Relaxed structures: CuBr

Biaxial strain was applied to CuBr in the (111) plane. Positive strain is tensile. The atoms and the rest of the lattice relaxed, so that the only stress is the imposed one.

CuBr (F-43m), relaxed in PBEsol (GPAW):
{"group": "F-43m", "cell": {"a": 5.603}, "sites": [["Br", "4d", 0.25, 0.25, 0.75], ["Cu", "4a", 0, 0, 0]]}

CuBr (F-43m), -1% biaxial strain in the (111) plane, relaxed in PBE (Quantum ESPRESSO) (doubtful):
{"group": "R3m", "cell": {"a": 4.005, "c": 9.997}, "sites": [["Br", "3a", 0, 0, 0.2482], ["Cu", "3a", 0, 0, 0.0018]]}

CuBr (F-43m), -1% biaxial strain in the (111) plane, relaxed in PBEsol (GPAW):
{"group": "R3m", "cell": {"a": 3.923, "c": 9.814}, "sites": [["Br", "3a", 0, 0, 0.752], ["Cu", "3a", 0, 0, 0.998]]}

CuBr (F-43m), -1% biaxial strain in the (111) plane, relaxed in r2SCAN (VASP):
{"group": "R3m", "cell": {"a": 3.959, "c": 9.903}, "sites": [["Br", "3a", 0, 0, 0.2479], ["Cu", "3a", 0, 0, 0.0021]]}

CuBr (F-43m), +1% biaxial strain in the (111) plane, relaxed in PBE (Quantum ESPRESSO) (doubtful):
{"group": "R3m", "cell": {"a": 4.086, "c": 9.817}, "sites": [["Br", "3a", 0, 0, 0.7483], ["Cu", "3a", 0, 0, 0.0017]]}

CuBr (F-43m), +1% biaxial strain in the (111) plane, relaxed in PBEsol (GPAW):
{"group": "R3m", "cell": {"a": 4.002, "c": 9.6}, "sites": [["Br", "3a", 0, 0, 0.7481], ["Cu", "3a", 0, 0, 0.0019]]}

CuBr (F-43m), +1% biaxial strain in the (111) plane, relaxed in r2SCAN (VASP):
{"group": "R3m", "cell": {"a": 4.039, "c": 9.69}, "sites": [["Br", "3a", 0, 0, 0.7479], ["Cu", "3a", 0, 0, 0.0021]]}

CuBr (F-43m), +2% biaxial strain in the (111) plane, relaxed in PBE (Quantum ESPRESSO) (doubtful):
{"group": "R3m", "cell": {"a": 4.126, "c": 9.732}, "sites": [["Br", "3a", 0, 0, 0.7468], ["Cu", "3a", 0, 0, 0.0032]]}

CuBr (F-43m), +2% biaxial strain in the (111) plane, relaxed in PBEsol (GPAW):
{"group": "R3m", "cell": {"a": 4.041, "c": 9.5}, "sites": [["Br", "3a", 0, 0, 0.7462], ["Cu", "3a", 0, 0, 0.0038]]}

CuBr (F-43m), +2% biaxial strain in the (111) plane, relaxed in r2SCAN (VASP):
{"group": "R3m", "cell": {"a": 4.079, "c": 9.597}, "sites": [["Br", "3a", 0, 0, 0.7462], ["Cu", "3a", 0, 0, 0.0038]]}

CuBr (F-43m), +2% biaxial strain in the (111) plane, other dimensions held, relaxed in PBE (Quantum ESPRESSO) (doubtful):
{"group": "R3m", "cell": {"a": 4.126, "c": 9.909}, "sites": [["Br", "3a", 0, 0, 0.7484], ["Cu", "3a", 0, 0, 0.0016]]}

CuBr (F-43m), +2% biaxial strain in the (111) plane, other dimensions held, relaxed in PBEsol (GPAW):
{"group": "R3m", "cell": {"a": 4.041, "c": 9.705}, "sites": [["Br", "3a", 0, 0, 0.7482], ["Cu", "3a", 0, 0, 0.0018]]}

CuBr (F-43m), +2% biaxial strain in the (111) plane, other dimensions held, relaxed in r2SCAN (VASP):
{"group": "R3m", "cell": {"a": 4.079, "c": 9.797}, "sites": [["Br", "3a", 0, 0, 0.7482], ["Cu", "3a", 0, 0, 0.0018]]}
